Relaxed structures: LiNbO2

In LiNbO2, one O atom in 16 was replaced by B or Si. All runs used one cell of 32 atoms, in which the atoms and the lattice relaxed.

B substituting for O in LiNbO2 (P63/mmc), 1 in 16, spin-polarized, relaxed in r2SCAN (VASP):
{"group": "P3m1", "cell": {"a": 5.88, "c": 10.411}, "sites": [["B", "1a", 0, 0, 0.6295], ["Li", "1b", "1/3", "2/3", 0.4996], ["Li", "1b", "1/3", "2/3", 0.9973], ["Li", "3d", 0.3329, 0.1665, 0.9984], ["Li", "3d", 0.3535, 0.1768, 0.4998], ["Nb", "1a", 0, 0, 0.2496], ["Nb", "1c", "2/3", "1/3", 0.7513], ["Nb", "3d", 0.0007, 0.5003, 0.2488], ["Nb", "3d", 0.1677, 0.3355, 0.7496], ["O", "1a", 0, 0, 0.8791], ["O", "1c", "2/3", "1/3", 0.1241], ["O", "1c", "2/3", "1/3", 0.3761], ["O", "3d", 0.0012, 0.5006, 0.6264], ["O", "3d", 0.1667, 0.3334, 0.1232], ["O", "3d", 0.1679, 0.3357, 0.3744], ["O", "3d", 0.5047, 0.0095, 0.8772]]}

B substituting for O in LiNbO2 (P63/mmc), 1 in 16, spin-polarized, relaxed in PBEsol (VASP):
{"group": "P3m1", "cell": {"a": 5.856, "c": 10.374}, "sites": [["B", "1a", 0, 0, 0.6283], ["Li", "1b", "1/3", "2/3", 0.5], ["Li", "1b", "1/3", "2/3", 0.9977], ["Li", "3d", 0.3328, 0.1664, 0.998], ["Li", "3d", 0.3525, 0.1763, 0.5007], ["Nb", "1a", 0, 0, 0.2498], ["Nb", "1c", "2/3", "1/3", 0.7509], ["Nb", "3d", 0.0005, 0.5003, 0.249], ["Nb", "3d", 0.168, 0.336, 0.7495], ["O", "1a", 0, 0, 0.8782], ["O", "1c", "2/3", "1/3", 0.1247], ["O", "1c", "2/3", "1/3", 0.3753], ["O", "3d", 0.0003, 0.5002, 0.6266], ["O", "3d", 0.1666, 0.3333, 0.1239], ["O", "3d", 0.1678, 0.3357, 0.3739], ["O", "3d", 0.5049, 0.0098, 0.8768]]}

Si substituting for O in LiNbO2 (P63/mmc), 1 in 16, relaxed in r2SCAN (VASP):
{"group": "P3m1", "cell": {"a": 5.883, "c": 11.476}, "sites": [["Li", "1b", "1/3", "2/3", 0.0031], ["Li", "1b", "1/3", "2/3", 0.5759], ["Li", "3d", 0.3201, 0.16, 0.4408], ["Li", "3d", 0.3356, 0.1678, 0.0007], ["Nb", "1a", 0, 0, 0.2283], ["Nb", "1c", "2/3", "1/3", 0.7744], ["Nb", "3d", 0.0015, 0.5007, 0.2317], ["Nb", "3d", 0.1684, 0.3367, 0.7802], ["O", "1a", 0, 0, 0.8932], ["O", "1c", "2/3", "1/3", 0.1194], ["O", "1c", "2/3", "1/3", 0.3522], ["O", "3d", 0.0077, 0.5039, 0.6714], ["O", "3d", 0.1648, 0.3296, 0.3443], ["O", "3d", 0.1678, 0.3355, 0.1166], ["O", "3d", 0.5053, 0.0106, 0.894], ["Si", "1a", 0, 0, 0.6144]]}

Si substituting for O in LiNbO2 (P63/mmc), 1 in 16, relaxed in PBEsol (VASP):
{"group": "P3m1", "cell": {"a": 5.854, "c": 11.465}, "sites": [["Li", "1b", "1/3", "2/3", 0.0025], ["Li", "1b", "1/3", "2/3", 0.5764], ["Li", "3d", 0.3196, 0.1598, 0.4398], ["Li", "3d", 0.336, 0.168, 0.0014], ["Nb", "1a", 0, 0, 0.2282], ["Nb", "1c", "2/3", "1/3", 0.7751], ["Nb", "3d", 0.0015, 0.5007, 0.2314], ["Nb", "3d", 0.1682, 0.3364, 0.7808], ["O", "1a", 0, 0, 0.893], ["O", "1c", "2/3", "1/3", 0.1195], ["O", "1c", "2/3", "1/3", 0.3507], ["O", "3d", 0.0065, 0.5032, 0.6724], ["O", "3d", 0.1653, 0.3306, 0.3435], ["O", "3d", 0.1678, 0.3355, 0.1169], ["O", "3d", 0.505, 0.01, 0.894], ["Si", "1a", 0, 0, 0.614]]}
